Relaxed structures: RbUO3Cl

A uniaxial stress strained RbUO3Cl along [100]. Positive strain is tensile. The atoms and the rest of the lattice relaxed, so that the only stress is the imposed one.

RbUO3Cl (P21/m), relaxed in r2SCAN:
{"group": "P2_1/m", "cell": {"a": 7.402, "b": 4.121, "c": 8.634, "beta": 104.63}, "sites": [["Cl", "2e", 0.2195, 0.75, 0.0806], ["O", "2e", 0.1595, 0.25, 0.3827], ["O", "2e", 0.4087, 0.75, 0.7463], ["O", "2e", 0.4484, 0.75, 0.4155], ["Rb", "2e", 0.1432, 0.25, 0.7488], ["U", "2e", 0.3811, 0.25, 0.3252]]}

RbUO3Cl (P21/m), relaxed in PBEsol:
{"group": "P2_1/m", "cell": {"a": 7.368, "b": 4.085, "c": 8.587, "beta": 105.06}, "sites": [["Cl", "2e", 0.2159, 0.75, 0.084], ["O", "2e", 0.1563, 0.25, 0.3828], ["O", "2e", 0.4101, 0.75, 0.7493], ["O", "2e", 0.4484, 0.75, 0.4159], ["Rb", "2e", 0.1447, 0.25, 0.7482], ["U", "2e", 0.3792, 0.25, 0.3245]]}

RbUO3Cl (P21/m), relaxed in PBEsol+SOC:
{"group": "P2_1/m", "cell": {"a": 7.376, "b": 4.072, "c": 8.587, "beta": 105.23}, "sites": [["Cl", "2e", 0.2152, 0.75, 0.0848], ["O", "2e", 0.156, 0.25, 0.383], ["O", "2e", 0.4112, 0.75, 0.75], ["O", "2e", 0.4479, 0.75, 0.4162], ["Rb", "2e", 0.1449, 0.25, 0.7467], ["U", "2e", 0.3788, 0.25, 0.3245]]}

RbUO3Cl (P21/m), relaxed in r2SCAN+SOC:
{"group": "P2_1/m", "cell": {"a": 7.413, "b": 4.107, "c": 8.634, "beta": 104.8}, "sites": [["Cl", "2e", 0.219, 0.75, 0.0814], ["O", "2e", 0.1593, 0.25, 0.3826], ["O", "2e", 0.4095, 0.75, 0.7469], ["O", "2e", 0.448, 0.75, 0.4158], ["Rb", "2e", 0.1431, 0.25, 0.7473], ["U", "2e", 0.3809, 0.25, 0.3252]]}

RbUO3Cl (P21/m), +1% uniaxial strain along [100], relaxed in r2SCAN:
{"group": "P2_1/m", "cell": {"a": 7.475, "b": 4.114, "c": 8.604, "beta": 104.67}, "sites": [["Cl", "2e", 0.2172, 0.75, 0.0801], ["O", "2e", 0.1619, 0.25, 0.3839], ["O", "2e", 0.412, 0.75, 0.7483], ["O", "2e", 0.4481, 0.75, 0.4153], ["Rb", "2e", 0.144, 0.25, 0.748], ["U", "2e", 0.3807, 0.25, 0.3247]]}

RbUO3Cl (P21/m), +1% uniaxial strain along [100], relaxed in PBEsol:
{"group": "P2_1/m", "cell": {"a": 7.441, "b": 4.079, "c": 8.559, "beta": 105.11}, "sites": [["Cl", "2e", 0.2144, 0.75, 0.0834], ["O", "2e", 0.1589, 0.25, 0.3837], ["O", "2e", 0.4128, 0.75, 0.7507], ["O", "2e", 0.4483, 0.75, 0.4157], ["Rb", "2e", 0.1451, 0.25, 0.7477], ["U", "2e", 0.3791, 0.25, 0.3241]]}

RbUO3Cl (P21/m), +1% uniaxial strain along [100], relaxed in PBEsol+SOC:
{"group": "P2_1/m", "cell": {"a": 7.45, "b": 4.066, "c": 8.559, "beta": 105.3}, "sites": [["Cl", "2e", 0.2139, 0.75, 0.084], ["O", "2e", 0.1585, 0.25, 0.3836], ["O", "2e", 0.4138, 0.75, 0.7513], ["O", "2e", 0.4478, 0.75, 0.416], ["Rb", "2e", 0.1454, 0.25, 0.7463], ["U", "2e", 0.3787, 0.25, 0.3241]]}

RbUO3Cl (P21/m), +1% uniaxial strain along [100], relaxed in r2SCAN+SOC:
{"group": "P2_1/m", "cell": {"a": 7.488, "b": 4.101, "c": 8.604, "beta": 104.85}, "sites": [["Cl", "2e", 0.217, 0.75, 0.0809], ["O", "2e", 0.1618, 0.25, 0.3837], ["O", "2e", 0.4127, 0.75, 0.7488], ["O", "2e", 0.4478, 0.75, 0.4156], ["Rb", "2e", 0.1438, 0.25, 0.7466], ["U", "2e", 0.3805, 0.25, 0.3247]]}

RbUO3Cl (P21/m), +2% uniaxial strain along [100], relaxed in r2SCAN:
{"group": "P2_1/m", "cell": {"a": 7.55, "b": 4.108, "c": 8.577, "beta": 104.7}, "sites": [["Cl", "2e", 0.2156, 0.75, 0.0797], ["O", "2e", 0.1645, 0.25, 0.3849], ["O", "2e", 0.4148, 0.75, 0.7499], ["O", "2e", 0.448, 0.75, 0.4151], ["Rb", "2e", 0.1446, 0.25, 0.7476], ["U", "2e", 0.3805, 0.25, 0.3244]]}

RbUO3Cl (P21/m), +2% uniaxial strain along [100], relaxed in PBEsol:
{"group": "P2_1/m", "cell": {"a": 7.515, "b": 4.074, "c": 8.528, "beta": 105.17}, "sites": [["Cl", "2e", 0.2124, 0.75, 0.0827], ["O", "2e", 0.1613, 0.25, 0.3849], ["O", "2e", 0.4161, 0.75, 0.7525], ["O", "2e", 0.4479, 0.75, 0.4155], ["Rb", "2e", 0.1464, 0.25, 0.7474], ["U", "2e", 0.3786, 0.25, 0.3237]]}

RbUO3Cl (P21/m), +2% uniaxial strain along [100], relaxed in PBEsol+SOC:
{"group": "P2_1/m", "cell": {"a": 7.523, "b": 4.061, "c": 8.534, "beta": 105.41}, "sites": [["Cl", "2e", 0.2121, 0.75, 0.0834], ["O", "2e", 0.1609, 0.25, 0.3845], ["O", "2e", 0.4169, 0.75, 0.7527], ["O", "2e", 0.4474, 0.75, 0.4158], ["Rb", "2e", 0.1466, 0.25, 0.7461], ["U", "2e", 0.3783, 0.25, 0.3237]]}

RbUO3Cl (P21/m), +2% uniaxial strain along [100], relaxed in r2SCAN+SOC:
{"group": "P2_1/m", "cell": {"a": 7.562, "b": 4.095, "c": 8.577, "beta": 104.91}, "sites": [["Cl", "2e", 0.2151, 0.75, 0.0803], ["O", "2e", 0.1643, 0.25, 0.3847], ["O", "2e", 0.4158, 0.75, 0.7505], ["O", "2e", 0.4475, 0.75, 0.4154], ["Rb", "2e", 0.1447, 0.25, 0.7462], ["U", "2e", 0.3801, 0.25, 0.3244]]}

RbUO3Cl (P21/m), +3% uniaxial strain along [100], relaxed in r2SCAN (doubtful: two programs disagree under PBEsol):
{"group": "P2_1/m", "cell": {"a": 7.624, "b": 4.104, "c": 8.551, "beta": 104.74}, "sites": [["Cl", "2e", 0.2138, 0.75, 0.0793], ["O", "2e", 0.167, 0.25, 0.3862], ["O", "2e", 0.418, 0.75, 0.7516], ["O", "2e", 0.4477, 0.75, 0.415], ["Rb", "2e", 0.1459, 0.25, 0.7474], ["U", "2e", 0.3801, 0.25, 0.3241]]}

RbUO3Cl (P21/m), +3% uniaxial strain along [100], relaxed in PBEsol (doubtful: two programs disagree under PBEsol):
{"group": "P2_1/m", "cell": {"a": 7.589, "b": 4.07, "c": 8.499, "beta": 105.23}, "sites": [["Cl", "2e", 0.2108, 0.75, 0.0822], ["O", "2e", 0.1639, 0.25, 0.3862], ["O", "2e", 0.4192, 0.75, 0.7542], ["O", "2e", 0.4476, 0.75, 0.4153], ["Rb", "2e", 0.1477, 0.25, 0.7474], ["U", "2e", 0.3783, 0.25, 0.3234]]}

RbUO3Cl (P21/m), +3% uniaxial strain along [100], relaxed in PBEsol+SOC:
{"group": "P2_1/m", "cell": {"a": 7.597, "b": 4.057, "c": 8.506, "beta": 105.49}, "sites": [["Cl", "2e", 0.2106, 0.75, 0.0827], ["O", "2e", 0.1634, 0.25, 0.3856], ["O", "2e", 0.4199, 0.75, 0.7543], ["O", "2e", 0.4471, 0.75, 0.4156], ["Rb", "2e", 0.1479, 0.25, 0.746], ["U", "2e", 0.3779, 0.25, 0.3234]]}

RbUO3Cl (P21/m), +3% uniaxial strain along [100], relaxed in r2SCAN+SOC:
{"group": "P2_1/m", "cell": {"a": 7.637, "b": 4.09, "c": 8.551, "beta": 104.98}, "sites": [["Cl", "2e", 0.2133, 0.75, 0.0799], ["O", "2e", 0.1667, 0.25, 0.3858], ["O", "2e", 0.4189, 0.75, 0.7521], ["O", "2e", 0.4472, 0.75, 0.4152], ["Rb", "2e", 0.146, 0.25, 0.746], ["U", "2e", 0.3798, 0.25, 0.3241]]}

RbUO3Cl (P21/m), +3% uniaxial strain along [100], other dimensions held, relaxed in r2SCAN:
{"group": "P2_1/m", "cell": {"a": 7.623, "b": 4.121, "c": 8.652, "beta": 105.08}, "sites": [["Cl", "2e", 0.2171, 0.75, 0.0811], ["O", "2e", 0.1673, 0.25, 0.3839], ["O", "2e", 0.4151, 0.75, 0.7469], ["O", "2e", 0.448, 0.75, 0.4156], ["Rb", "2e", 0.1452, 0.25, 0.7495], ["U", "2e", 0.3818, 0.25, 0.3256]]}

RbUO3Cl (P21/m), +3% uniaxial strain along [100], other dimensions held, relaxed in PBEsol:
{"group": "P2_1/m", "cell": {"a": 7.589, "b": 4.085, "c": 8.604, "beta": 105.49}, "sites": [["Cl", "2e", 0.2143, 0.75, 0.0844], ["O", "2e", 0.1642, 0.25, 0.3839], ["O", "2e", 0.4161, 0.75, 0.7494], ["O", "2e", 0.4479, 0.75, 0.416], ["Rb", "2e", 0.1468, 0.25, 0.7494], ["U", "2e", 0.38, 0.25, 0.3249]]}

RbUO3Cl (P21/m), +3% uniaxial strain along [100], other dimensions held, relaxed in PBEsol+SOC:
{"group": "P2_1/m", "cell": {"a": 7.597, "b": 4.072, "c": 8.606, "beta": 105.66}, "sites": [["Cl", "2e", 0.2141, 0.75, 0.0852], ["O", "2e", 0.1639, 0.25, 0.3838], ["O", "2e", 0.4169, 0.75, 0.7498], ["O", "2e", 0.4475, 0.75, 0.4163], ["Rb", "2e", 0.1469, 0.25, 0.7478], ["U", "2e", 0.3797, 0.25, 0.325]]}

RbUO3Cl (P21/m), +3% uniaxial strain along [100], other dimensions held, relaxed in r2SCAN+SOC:
{"group": "P2_1/m", "cell": {"a": 7.636, "b": 4.107, "c": 8.649, "beta": 105.25}, "sites": [["Cl", "2e", 0.2165, 0.75, 0.0819], ["O", "2e", 0.1671, 0.25, 0.3839], ["O", "2e", 0.4161, 0.75, 0.7476], ["O", "2e", 0.4476, 0.75, 0.4159], ["Rb", "2e", 0.1454, 0.25, 0.748], ["U", "2e", 0.3814, 0.25, 0.3256]]}
